Relaxed structures: Al5InP2As4

A uniaxial stress strained Al5InP2As4 along [1-100]. Positive strain is tensile. The atoms and the rest of the lattice relaxed, so that the only stress is the imposed one.

Al5InP2As4 (P3m1), relaxed in HSE06 (VASP):
{"group": "P3m1", "cell": {"a": 4.011, "c": 19.715}, "sites": [["Al", "1a", 0, 0, 0.5063], ["Al", "1a", 0, 0, 0.9965], ["Al", "1b", "1/3", "2/3", 0.6636], ["Al", "1c", "2/3", "1/3", 0.3401], ["Al", "1c", "2/3", "1/3", 0.83], ["As", "1a", 0, 0, 0.3816], ["As", "1a", 0, 0, 0.8717], ["As", "1c", "2/3", "1/3", 0.2164], ["As", "1c", "2/3", "1/3", 0.7054], ["In", "1b", "1/3", "2/3", 0.1623], ["P", "1b", "1/3", "2/3", 0.0329], ["P", "1b", "1/3", "2/3", 0.5432]]}

Al5InP2As4 (P3m1), relaxed in PBEsol (VASP):
{"group": "P3m1", "cell": {"a": 4.011, "c": 19.7}, "sites": [["Al", "1a", 0, 0, 0.5065], ["Al", "1a", 0, 0, 0.9969], ["Al", "1b", "1/3", "2/3", 0.6635], ["Al", "1c", "2/3", "1/3", 0.34], ["Al", "1c", "2/3", "1/3", 0.8301], ["As", "1a", 0, 0, 0.3816], ["As", "1a", 0, 0, 0.872], ["As", "1c", "2/3", "1/3", 0.2162], ["As", "1c", "2/3", "1/3", 0.7054], ["In", "1b", "1/3", "2/3", 0.162], ["P", "1b", "1/3", "2/3", 0.0329], ["P", "1b", "1/3", "2/3", 0.5431]]}

Al5InP2As4 (P3m1), relaxed in SCAN (VASP):
{"group": "P3m1", "cell": {"a": 4.007, "c": 19.678}, "sites": [["Al", "1a", 0, 0, 0.5059], ["Al", "1a", 0, 0, 0.9967], ["Al", "1b", "1/3", "2/3", 0.6634], ["Al", "1c", "2/3", "1/3", 0.3401], ["Al", "1c", "2/3", "1/3", 0.8302], ["As", "1a", 0, 0, 0.3813], ["As", "1a", 0, 0, 0.8719], ["As", "1c", "2/3", "1/3", 0.2166], ["As", "1c", "2/3", "1/3", 0.7054], ["In", "1b", "1/3", "2/3", 0.1628], ["P", "1b", "1/3", "2/3", 0.033], ["P", "1b", "1/3", "2/3", 0.5428]]}

Al5InP2As4 (P3m1), -1% uniaxial strain along [1-100], relaxed in HSE06 (VASP):
{"group": "Cm", "cell": {"a": 6.877, "b": 4.024, "c": 19.747, "beta": 90.25}, "sites": [["Al", "2a", 0.1661, 0.5, 0.66], ["Al", "2a", 0.1662, 0.5, 0.1701], ["Al", "2a", 0.3329, 0, 0.3366], ["Al", "2a", 0.4997, 0.5, 0.4937], ["Al", "2a", 0.4998, 0.5, 0.0037], ["As", "2a", 0.0005, 0, 0.6182], ["As", "2a", 0.0005, 0, 0.1282], ["As", "2a", 0.1671, 0.5, 0.7834], ["As", "2a", 0.1672, 0.5, 0.2945], ["In", "2a", 0.3323, 0, 0.8379], ["P", "2a", 0.3338, 0, 0.4567], ["P", "2a", 0.3339, 0, 0.967]]}

Al5InP2As4 (P3m1), -1% uniaxial strain along [1-100], relaxed in PBEsol (VASP):
{"group": "Cm", "cell": {"a": 6.878, "b": 4.025, "c": 19.735, "beta": 90.27}, "sites": [["Al", "2a", 0.166, 0.5, 0.6601], ["Al", "2a", 0.1661, 0.5, 0.17], ["Al", "2a", 0.3329, 0, 0.3366], ["Al", "2a", 0.4996, 0.5, 0.4936], ["Al", "2a", 0.4998, 0.5, 0.0032], ["As", "2a", 0.0004, 0, 0.6183], ["As", "2a", 0.0005, 0, 0.1279], ["As", "2a", 0.1671, 0.5, 0.7837], ["As", "2a", 0.1673, 0.5, 0.2945], ["In", "2a", 0.3323, 0, 0.8382], ["P", "2a", 0.3338, 0, 0.4568], ["P", "2a", 0.3341, 0, 0.967]]}

Al5InP2As4 (P3m1), -1% uniaxial strain along [1-100], relaxed in r2SCAN (VASP):
{"group": "Cm", "cell": {"a": 6.878, "b": 4.024, "c": 19.747, "beta": 90.26}, "sites": [["Al", "2a", 0.1661, 0.5, 0.6599], ["Al", "2a", 0.1662, 0.5, 0.1702], ["Al", "2a", 0.3329, 0, 0.3365], ["Al", "2a", 0.4997, 0.5, 0.4937], ["Al", "2a", 0.4998, 0.5, 0.0038], ["As", "2a", 0.0005, 0, 0.6182], ["As", "2a", 0.0005, 0, 0.1283], ["As", "2a", 0.1671, 0.5, 0.7832], ["As", "2a", 0.1672, 0.5, 0.2945], ["In", "2a", 0.3323, 0, 0.838], ["P", "2a", 0.3338, 0, 0.4566], ["P", "2a", 0.3339, 0, 0.9673]]}

Al5InP2As4 (P3m1), -1% uniaxial strain along [1-100], relaxed in TM (VASP):
{"group": "Cm", "cell": {"a": 6.847, "b": 4.008, "c": 19.684, "beta": 90.28}, "sites": [["Al", "2a", 0.166, 0.5, 0.6596], ["Al", "2a", 0.166, 0.5, 0.1703], ["Al", "2a", 0.3328, 0, 0.3366], ["Al", "2a", 0.4996, 0.5, 0.4933], ["Al", "2a", 0.4998, 0.5, 0.0038], ["As", "2a", 0.0004, 0, 0.6178], ["As", "2a", 0.0005, 0, 0.1282], ["As", "2a", 0.1672, 0.5, 0.2945], ["As", "2a", 0.1672, 0.5, 0.7828], ["In", "2a", 0.3325, 0, 0.8386], ["P", "2a", 0.3338, 0, 0.4566], ["P", "2a", 0.3341, 0, 0.9678]]}

Al5InP2As4 (P3m1), +1% uniaxial strain along [1-100], relaxed in HSE06 (VASP):
{"group": "Cm", "cell": {"a": 7.016, "b": 3.998, "c": 19.68, "beta": 90.23}, "sites": [["Al", "2a", 0.1663, 0.5, 0.3363], ["Al", "2a", 0.3328, 0, 0.6598], ["Al", "2a", 0.3329, 0, 0.1699], ["Al", "2a", 0.4997, 0.5, 0.4936], ["Al", "2a", 0.4998, 0.5, 0.0034], ["As", "2a", 0.0004, 0, 0.6186], ["As", "2a", 0.0005, 0, 0.1284], ["As", "2a", 0.3336, 0, 0.7837], ["As", "2a", 0.3339, 0, 0.2948], ["In", "2a", 0.1656, 0.5, 0.8375], ["P", "2a", 0.1671, 0.5, 0.4569], ["P", "2a", 0.1672, 0.5, 0.9672]]}

Al5InP2As4 (P3m1), +1% uniaxial strain along [1-100], relaxed in PBEsol (VASP):
{"group": "Cm", "cell": {"a": 7.017, "b": 3.998, "c": 19.663, "beta": 90.25}, "sites": [["Al", "2a", 0.1663, 0.5, 0.3364], ["Al", "2a", 0.3327, 0, 0.6599], ["Al", "2a", 0.3329, 0, 0.1697], ["Al", "2a", 0.4997, 0.5, 0.4934], ["Al", "2a", 0.4999, 0.5, 0.003], ["As", "2a", 0.0004, 0, 0.6186], ["As", "2a", 0.0005, 0, 0.1282], ["As", "2a", 0.3336, 0, 0.784], ["As", "2a", 0.3339, 0, 0.2948], ["In", "2a", 0.1655, 0.5, 0.8378], ["P", "2a", 0.1672, 0.5, 0.4571], ["P", "2a", 0.1673, 0.5, 0.9672]]}

Al5InP2As4 (P3m1), +1% uniaxial strain along [1-100], relaxed in r2SCAN (VASP):
{"group": "Cm", "cell": {"a": 7.017, "b": 3.998, "c": 19.681, "beta": 90.24}, "sites": [["Al", "2a", 0.1663, 0.5, 0.3363], ["Al", "2a", 0.3328, 0, 0.6597], ["Al", "2a", 0.3329, 0, 0.17], ["Al", "2a", 0.4997, 0.5, 0.4935], ["Al", "2a", 0.4999, 0.5, 0.0035], ["As", "2a", 0.0004, 0, 0.6185], ["As", "2a", 0.0005, 0, 0.1285], ["As", "2a", 0.3337, 0, 0.7835], ["As", "2a", 0.3339, 0, 0.2947], ["In", "2a", 0.1657, 0.5, 0.8376], ["P", "2a", 0.1671, 0.5, 0.4568], ["P", "2a", 0.1672, 0.5, 0.9674]]}

Al5InP2As4 (P3m1), +1% uniaxial strain along [1-100], relaxed in TM (VASP):
{"group": "Cm", "cell": {"a": 6.985, "b": 3.979, "c": 19.611, "beta": 90.25}, "sites": [["Al", "2a", 0.0003, 0, 0.0035], ["Al", "2a", 0.0004, 0, 0.4932], ["Al", "2a", 0.1672, 0.5, 0.3364], ["Al", "2a", 0.3328, 0, 0.6594], ["Al", "2a", 0.3336, 0, 0.17], ["As", "2a", 0.0007, 0, 0.6181], ["As", "2a", 0.0013, 0, 0.1285], ["As", "2a", 0.3308, 0, 0.7831], ["As", "2a", 0.3349, 0, 0.2948], ["In", "2a", 0.1623, 0.5, 0.8381], ["P", "2a", 0.1678, 0.5, 0.9679], ["P", "2a", 0.1679, 0.5, 0.4569]]}

Al5InP2As4 (P3m1), +2% uniaxial strain along [1-100], relaxed in HSE06 (VASP):
{"group": "Cm", "cell": {"a": 7.085, "b": 3.986, "c": 19.643, "beta": 90.44}, "sites": [["Al", "2a", 0.1659, 0.5, 0.3362], ["Al", "2a", 0.3323, 0, 0.6597], ["Al", "2a", 0.3325, 0, 0.1698], ["Al", "2a", 0.4995, 0.5, 0.4935], ["Al", "2a", 0.4997, 0.5, 0.0033], ["As", "2a", 0.0008, 0, 0.6187], ["As", "2a", 0.0009, 0, 0.1285], ["As", "2a", 0.334, 0, 0.7839], ["As", "2a", 0.3344, 0, 0.2949], ["In", "2a", 0.1647, 0.5, 0.8372], ["P", "2a", 0.1675, 0.5, 0.457], ["P", "2a", 0.1677, 0.5, 0.9672]]}

Al5InP2As4 (P3m1), +2% uniaxial strain along [1-100], relaxed in PBEsol (VASP):
{"group": "Cm", "cell": {"a": 7.086, "b": 3.985, "c": 19.625, "beta": 90.48}, "sites": [["Al", "2a", 0.1659, 0.5, 0.3363], ["Al", "2a", 0.3322, 0, 0.6598], ["Al", "2a", 0.3324, 0, 0.1696], ["Al", "2a", 0.4994, 0.5, 0.4933], ["Al", "2a", 0.4997, 0.5, 0.0028], ["As", "2a", 0.0008, 0, 0.6188], ["As", "2a", 0.001, 0, 0.1283], ["As", "2a", 0.3339, 0, 0.7841], ["As", "2a", 0.3345, 0, 0.2949], ["In", "2a", 0.1646, 0.5, 0.8376], ["P", "2a", 0.1676, 0.5, 0.4572], ["P", "2a", 0.1679, 0.5, 0.9673]]}

Al5InP2As4 (P3m1), +2% uniaxial strain along [1-100], relaxed in r2SCAN (VASP):
{"group": "Cm", "cell": {"a": 7.086, "b": 3.987, "c": 19.646, "beta": 90.46}, "sites": [["Al", "2a", 0.1659, 0.5, 0.3362], ["Al", "2a", 0.3323, 0, 0.6596], ["Al", "2a", 0.3325, 0, 0.1698], ["Al", "2a", 0.4995, 0.5, 0.4935], ["Al", "2a", 0.4998, 0.5, 0.0034], ["As", "2a", 0.0008, 0, 0.6186], ["As", "2a", 0.0009, 0, 0.1286], ["As", "2a", 0.334, 0, 0.7836], ["As", "2a", 0.3343, 0, 0.2949], ["In", "2a", 0.1647, 0.5, 0.8373], ["P", "2a", 0.1675, 0.5, 0.4569], ["P", "2a", 0.1678, 0.5, 0.9675]]}

Al5InP2As4 (P3m1), +2% uniaxial strain along [1-100], relaxed in SCAN (VASP):
{"group": "Cm", "cell": {"a": 7.078, "b": 3.982, "c": 19.611, "beta": 90.45}, "sites": [["Al", "2a", 0.167, 0.5, 0.3362], ["Al", "2a", 0.3325, 0, 0.6598], ["Al", "2a", 0.3332, 0, 0.1695], ["Al", "2a", 0.4996, 0.5, 0.0031], ["Al", "2a", 0.4997, 0.5, 0.4938], ["As", "2a", 0.001, 0, 0.619], ["As", "2a", 0.0015, 0, 0.1283], ["As", "2a", 0.3322, 0, 0.7839], ["As", "2a", 0.3355, 0, 0.2947], ["In", "2a", 0.1627, 0.5, 0.8371], ["P", "2a", 0.1675, 0.5, 0.9673], ["P", "2a", 0.1677, 0.5, 0.4573]]}

Al5InP2As4 (P3m1), +2% uniaxial strain along [1-100], relaxed in TM (VASP):
{"group": "Cm", "cell": {"a": 7.054, "b": 3.966, "c": 19.572, "beta": 90.49}, "sites": [["Al", "2a", 0.0002, 0, 0.0034], ["Al", "2a", 0.1666, 0.5, 0.3362], ["Al", "2a", 0.3322, 0, 0.6593], ["Al", "2a", 0.333, 0, 0.1698], ["Al", "2a", 0.4999, 0.5, 0.493], ["As", "2a", 0.001, 0, 0.6183], ["As", "2a", 0.0017, 0, 0.1286], ["As", "2a", 0.3316, 0, 0.7834], ["As", "2a", 0.3353, 0, 0.2949], ["In", "2a", 0.1619, 0.5, 0.838], ["P", "2a", 0.1682, 0.5, 0.457], ["P", "2a", 0.1685, 0.5, 0.9681]]}

Al5InP2As4 (P3m1), +2% uniaxial strain along [1-100], other dimensions held, relaxed in HSE06 (VASP):
{"group": "Cm", "cell": {"a": 7.085, "b": 4.01, "c": 19.713, "beta": 90.0}, "sites": [["Al", "2a", 0, 0, 0.0033], ["Al", "2a", 0.166, 0.5, 0.3363], ["Al", "2a", 0.3321, 0, 0.6598], ["Al", "2a", 0.3327, 0, 0.1698], ["Al", "2a", 0.4993, 0.5, 0.4936], ["As", "2a", 0.0005, 0, 0.6187], ["As", "2a", 0.0011, 0, 0.1285], ["As", "2a", 0.334, 0, 0.7839], ["As", "2a", 0.3344, 0, 0.2949], ["In", "2a", 0.1647, 0.5, 0.8372], ["P", "2a", 0.1673, 0.5, 0.457], ["P", "2a", 0.1679, 0.5, 0.9671]]}

Al5InP2As4 (P3m1), +2% uniaxial strain along [1-100], other dimensions held, relaxed in PBEsol (VASP):
{"group": "Cm", "cell": {"a": 7.086, "b": 4.011, "c": 19.7, "beta": 90.0}, "sites": [["Al", "2a", 0, 0, 0.0029], ["Al", "2a", 0.166, 0.5, 0.3363], ["Al", "2a", 0.3319, 0, 0.6599], ["Al", "2a", 0.3326, 0, 0.1696], ["Al", "2a", 0.4992, 0.5, 0.4934], ["As", "2a", 0.0004, 0, 0.6188], ["As", "2a", 0.0012, 0, 0.1283], ["As", "2a", 0.3341, 0, 0.7842], ["As", "2a", 0.3345, 0, 0.2949], ["In", "2a", 0.1648, 0.5, 0.8375], ["P", "2a", 0.1673, 0.5, 0.4571], ["P", "2a", 0.1681, 0.5, 0.9672]]}

Al5InP2As4 (P3m1), +2% uniaxial strain along [1-100], other dimensions held, relaxed in r2SCAN (VASP):
{"group": "Cm", "cell": {"a": 7.086, "b": 4.011, "c": 19.715, "beta": 90.0}, "sites": [["Al", "2a", 0.0001, 0, 0.0034], ["Al", "2a", 0.166, 0.5, 0.3362], ["Al", "2a", 0.332, 0, 0.6597], ["Al", "2a", 0.3327, 0, 0.1699], ["Al", "2a", 0.4993, 0.5, 0.4935], ["As", "2a", 0.0004, 0, 0.6187], ["As", "2a", 0.0011, 0, 0.1286], ["As", "2a", 0.334, 0, 0.7837], ["As", "2a", 0.3344, 0, 0.2949], ["In", "2a", 0.1648, 0.5, 0.8373], ["P", "2a", 0.1672, 0.5, 0.4569], ["P", "2a", 0.168, 0.5, 0.9674]]}

Al5InP2As4 (P3m1), +2% uniaxial strain along [1-100], other dimensions held, relaxed in TM (VASP):
{"group": "Cm", "cell": {"a": 7.054, "b": 3.993, "c": 19.649, "beta": 90.0}, "sites": [["Al", "2a", 0.0007, 0, 0.0034], ["Al", "2a", 0.1668, 0.5, 0.3363], ["Al", "2a", 0.3317, 0, 0.6593], ["Al", "2a", 0.3333, 0, 0.1699], ["Al", "2a", 0.4997, 0.5, 0.4931], ["As", "2a", 0.0004, 0, 0.6183], ["As", "2a", 0.0018, 0, 0.1286], ["As", "2a", 0.3316, 0, 0.7834], ["As", "2a", 0.3354, 0, 0.2949], ["In", "2a", 0.1619, 0.5, 0.8379], ["P", "2a", 0.1679, 0.5, 0.4569], ["P", "2a", 0.1687, 0.5, 0.968]]}
